Relaxed structures: LaPdCd

In LaPdCd, one Pd atom in 9 (next to 3 Cd and 6 La) was replaced by Li or Au. All runs used one cell of 27 atoms, in which the atoms and the lattice relaxed.

Li substituting for Pd (next to 3 Cd and 6 La) in LaPdCd (P31m), 1 in 9, relaxed in r2SCAN:
{"group": "R3", "cell": {"a": 13.452, "c": 12.483}, "sites": [["Cd", "9b", 0.1621, 0.4127, 0.5013], ["Cd", "9b", 0.1621, 0.4154, 0.8342], ["Cd", "9b", 0.166, 0.422, 0.1646], ["La", "9b", 0.0606, 0.8657, 0.0007], ["La", "9b", 0.062, 0.8566, 0.3247], ["La", "9b", 0.0626, 0.859, 0.6746], ["Li", "3a", 0, 0, 0.497], ["Pd", "3a", 0, 0, 0.1706], ["Pd", "3a", 0, 0, 0.8316], ["Pd", "9b", 0.0003, 0.6689, 0.5], ["Pd", "9b", 0.0009, 0.3337, 0.3335]]}

Li substituting for Pd (next to 3 Cd and 6 La) in LaPdCd (P31m), 1 in 9, relaxed in PBEsol:
{"group": "R3", "cell": {"a": 13.244, "c": 12.373}, "sites": [["Cd", "9b", 0.1631, 0.4137, 0.8346], ["Cd", "9b", 0.1632, 0.4158, 0.1675], ["Cd", "9b", 0.1665, 0.422, 0.4981], ["La", "9b", 0.0608, 0.8656, 0.334], ["La", "9b", 0.0625, 0.859, 0.0074], ["La", "9b", 0.0625, 0.8571, 0.6586], ["Li", "3a", 0, 0, 0.8304], ["Pd", "3a", 0, 0, 0.1648], ["Pd", "3a", 0, 0, 0.5039], ["Pd", "9b", 0.0001, 0.6688, 0.8333], ["Pd", "9b", 0.001, 0.3338, 0.6668]]}

Au substituting for Pd (next to 3 Cd and 6 La) in LaPdCd (P31m), 1 in 9, relaxed in r2SCAN:
{"group": "R3", "cell": {"a": 13.473, "c": 12.392}, "sites": [["Au", "3a", 0, 0, 0.4998], ["Cd", "9b", 0.1621, 0.4129, 0.1662], ["Cd", "9b", 0.1633, 0.4154, 0.8342], ["Cd", "9b", 0.1636, 0.4154, 0.4995], ["La", "9b", 0.06, 0.8645, 0.0002], ["La", "9b", 0.0605, 0.8612, 0.3319], ["La", "9b", 0.061, 0.8616, 0.668], ["Pd", "3a", 0, 0, 0.1682], ["Pd", "3a", 0, 0, 0.8322], ["Pd", "9b", 0.0001, 0.6667, 0.1667], ["Pd", "9b", 0.001, 0.3336, 0.6666]]}

Au substituting for Pd (next to 3 Cd and 6 La) in LaPdCd (P31m), 1 in 9, relaxed in PBEsol:
{"group": "R3", "cell": {"a": 13.277, "c": 12.274}, "sites": [["Au", "3a", 0, 0, 0.8331], ["Cd", "9b", 0.1632, 0.4136, 0.4995], ["Cd", "9b", 0.1644, 0.4159, 0.1676], ["Cd", "9b", 0.1647, 0.416, 0.8328], ["La", "9b", 0.0604, 0.8646, 0.3335], ["La", "9b", 0.0611, 0.8613, 0.6652], ["La", "9b", 0.0615, 0.8617, 0.0013], ["Pd", "3a", 0, 0, 0.1654], ["Pd", "3a", 0, 0, 0.5016], ["Pd", "9b", 0, 0.6667, 0.8334], ["Pd", "9b", 0.001, 0.3336, 0]]}
